Orthorhombic AgCu9 from first principles

The starting structure is a calculated one from the Open Quantum Materials Database.

Our DFT code relaxed the cell in r2SCAN, with our DFT code's soft PAW datasets, plane waves to 500 eV, Gaussian smearing of 0.1 eV. That geometry also served for the hybrid HSE06 (our DFT code). A copy was also relaxed with PBEsol (our DFT code) and the machine-learned potential MACE-MPA-0.

Computing times, on virtual CPUs of a shared AMD EPYC server
Method | k-points | One run
r2SCAN (our DFT code) | 13×9×3 | 80 s on 1 CPU
r2SCAN (VASP) | 13×9×3 | not given
PBEsol (our DFT code) | 13×9×3 | 52 s on 1 CPU
r2SCAN-L (VASP) | 13×9×3 | not given
r2SCAN+rVV10 (our DFT code) | 13×9×3 | 47 s on 1 CPU
HSE06 (our DFT code) | 12×9×3 | 2.4 min on 8 CPUs
MACE-MPA-0 | n/a | under 1 s on 1 CPU
One run is the wall time to compute the 10-atom cell from scratch, at fixed geometry with those k-points, plus any analysis of its bands, orbitals and charges, which differs between methods.

HSE06 tends to make a metal's bands too wide and its moments too large, so a GGA is often nearer to measurement. The density of states is a broadened average over interpolated bands, and can be 20% or more from the value at the Fermi level itself.

Property | r2SCAN | HSE06 | PBEsol | MACE-MPA-0
Formation energy (eV/atom) | 0.041 | n/a | 0.036 | 0.036
Volume per atom (Å³) | 12.06 | n/a | 11.89 | 12.68
Bulk modulus (GPa) | n/a | n/a | 161 | 124
Density of states at E_F (states/eV per atom) | 0.28 | 0.21 | 0.29 | n/a
Highest phonon at Γ (cm⁻¹) | n/a | n/a | 249 | 228

It has no band gap in r2SCAN. It has none in HSE06 either.

At 0 K, PBEsol finds no imaginary vibration at the zone centre. In r2SCAN it is unstable against its elements.

Orthorhombic, Pmmm (No. 47), with a = 2.583 Å, b = 3.574 Å, c = 13.065 Å
Cu 1a (0, 0, 0), 2q (0, 0, 0.1921), 2q (0, 0, 0.3830), 2t (1/2, 1/2, 0.0962), 2t (1/2, 1/2, 0.2889)
Ag 1h (1/2, 1/2, 1/2)